Relaxed structures: TaSbO5

In TaSbO5, one Sb atom in 4 was replaced by V or W. All runs used one cell of 28 atoms, in which the atoms and the lattice relaxed.

V substituting for Sb in TaSbO5 (Amm2), 1 in 4, relaxed in PBE (VASP):
28
Lattice="-7.7279 0.0003 0 1.9321 -3.8476 6.5368 -1.9321 3.8476 6.5368" pbc="T T T"
O -3.864 0 0.007
O 0 0 0.082
V 0 0 1.839
Sb -3.864 0 1.976
O -5.865 -0.01 2.436
O -1.863 0.01 2.436
O -3.864 0 4.029
O 0 0 4.208
O -5.728 -1.946 4.606
O -1.996 -1.925 4.604
Ta -5.836 0.003 4.625
Ta -1.892 -0.003 4.625
O -5.732 1.925 4.604
O -2 1.946 4.606
O -5.785 -0.085 6.522
O -1.943 0.086 6.522
O -1.935 -1.907 8.371
O -5.793 1.907 8.371
O -5.792 -2.039 8.493
Sb -5.792 -0.03 8.46
Sb -1.936 0.03 8.46
O -1.936 2.039 8.493
O -3.864 0 8.981
O 0 0 8.984
O -5.801 -0.063 10.596
O -1.927 0.063 10.596
Ta -3.864 0 11.22
Ta 0 0 11.203

W substituting for Sb in TaSbO5 (Amm2), 1 in 4, spin-polarized, relaxed in PBE (VASP):
28
Lattice="-7.802 -0.001 0 1.95 -3.8826 6.5889 -1.95 3.8826 6.5889" pbc="T T T"
O 0 0 0.057
W 0 0 1.936
Sb -3.901 -0.001 1.956
O -5.931 -0.011 2.464
O -1.871 0.01 2.464
O -3.901 -0.001 4.139
O 0 0 4.149
O -5.84 -1.96 4.627
O -1.961 -1.932 4.607
O -5.841 1.931 4.607
O -1.962 1.958 4.627
Ta -5.863 0.004 4.698
Ta -1.939 -0.006 4.698
O -5.871 -0.073 6.572
O -1.931 0.072 6.572
O -5.849 -2.005 8.549
O -1.949 -1.939 8.463
Sb -5.851 0.007 8.541
Sb -1.951 -0.008 8.541
O -5.853 1.938 8.463
O -1.953 2.004 8.549
O -3.901 -0.001 9.035
O 0 0 9.067
O -5.854 -0.021 10.717
O -1.948 0.02 10.717
Ta -3.901 -0.001 11.277
Ta 0 0 11.274
O -3.901 -0.001 13.126
